Relaxed structures: ZrSnSe2S2

In a sheet of ZrSnSe2S2, every Zr atom was replaced by Ti or Hf. Each began in the structure of ZrSnSe2S2, and the atoms and the in-plane lattice relaxed within its symmetry.

A sheet of ZrSnSe2S2, relaxed in PBE (GPAW):
6
Lattice="6.6374 0 0 0 3.733 0 0 0 16.1045" pbc="T T F"
Se 4.25 0 6.547
Se 1.236 1.867 6.51
Sn 6.538 0 7.904
Zr 3.327 1.867 8.396
S 5.623 1.867 9.505
S 2.183 0 9.612

A sheet of TiSnSe2S2, held on the lattice of ZrSnSe2S2, relaxed in PBE (GPAW):
6
Lattice="6.6363 0 0 0 3.733 0 0 0 16.1045" pbc="T T F"
Se 4.16 0 6.581
Se 1.298 1.866 6.634
Sn 6.433 0 7.858
Ti 3.318 1.866 8.408
S 5.532 1.866 9.446
S 2.414 0 9.547
